Computed properties of PdAlO2 (R-3m)

PdAlO2 was derived from PdGaO2 (R-3m) by replacing Ga by Al.

How was it computed?
Our DFT code relaxed the cell in r2SCAN, with our DFT code's soft PAW datasets, plane waves to 500 eV, Gaussian smearing of 0.1 eV. A copy was also relaxed with the hybrid HSE06 (our DFT code).

Computing times, on virtual CPUs of a shared AMD EPYC server
Method | k-points | One run
r2SCAN (our DFT code) | 14×14×14 | 51 s on 1 CPU
r2SCAN+rVV10 (our DFT code) | 14×14×14 | 25 s on 1 CPU
mBEEF (VASP) | 14×14×14 | not given
HSE06 (our DFT code) | 11×11×11 | 25 s on 4 CPUs
HSE12 (our DFT code) | 11×11×11 | 28 s on 4 CPUs
PBEsol+DMFT (w2dynamics) | 18×18×18 | not given
One run is the wall time to compute the 4-atom cell from scratch, at fixed geometry with those k-points, plus any analysis of its bands, orbitals and charges, which differs between methods. DMFT's k-points and times are for primitive cells, which can have fewer atoms, and one run covers its bands and all the iterations of its loop.

The plasma energy is the unscreened one, from the bands' slopes on the Fermi surface, which was sampled on a fine grid of its own, and not on the k-mesh. It is not the plasmon's energy, which is shifted by transitions between bands. Among metals that have been measured, Drude fits to optical data mostly come within 10% of such values for simple and noble metals. They are up to about 40% lower for transition metals and their compounds, and lower still for strongly correlated ones. The mean over directions is a root mean square, and can be far from the value in any one direction: here the values in the basal plane and along c differ by a factor of up to 4.6. The resistivity is only the part that phonons cause in a perfect, ordered crystal, by the Boltzmann equation with harmonic phonons and no thermal expansion. In tests, half of 74 compounds measured 1.1 to 2 times r2SCAN's value, or 1.2 to 2.1 times PBEsol's, in part from their defects. A quarter measured more, carbides often several times as much, and a few about a third less than was computed. Oxides are less sure: in IrO₂, both functionals give only about a quarter of a clean crystal's value. The mean over directions is the inverse of the mean conductivity, and is near a polycrystal's value. HSE06 tends to make a metal's bands too wide and its moments too large, so a GGA is often nearer to measurement.

Where are the atoms?
data_PdAlO2
_symmetry_space_group_name_H-M 'R-3m'
_symmetry_Int_Tables_number 166
_cell_length_a 2.83
_cell_length_b 2.83
_cell_length_c 17.928
_cell_angle_alpha 90
_cell_angle_beta 90
_cell_angle_gamma 120
loop_
_atom_site_label
_atom_site_fract_x
_atom_site_fract_y
_atom_site_fract_z
O1 0 0 0.1131
Al1 0 0 0.5
Pd1 0 0 0

What does the calculation predict?
Property | Method and value
Formation energy (eV/atom) | r2SCAN gives −2.229, HSE06 gives −2.149
Volume per atom (Å³) | r2SCAN gives 10.36, HSE06 gives 10.30
Resistivity from phonons at 300 K (mean over directions), in μΩ cm | r2SCAN gives 3.98
Drude plasma energy (mean over directions), in eV | r2SCAN gives 4.05

It has no band gap in r2SCAN, and the states at the Fermi level are mainly Pd d. It has none in HSE06 or HSE12 either. Dynamical mean-field theory (PBEsol+DMFT in w2dynamics; U = 5.2 eV and J = 0.7 eV on Pd d; a static U of 8 eV on O p) describes the paramagnet at 600 K. Such results depend on U and J, and some true Mott insulators stay metals. The paramagnet is a Fermi liquid. It has a mass enhancement of 1.2 and no large unscreened d moment.

What is known of its stability?
At 0 K, r2SCAN finds no imaginary vibration in a supercell of 500 atoms.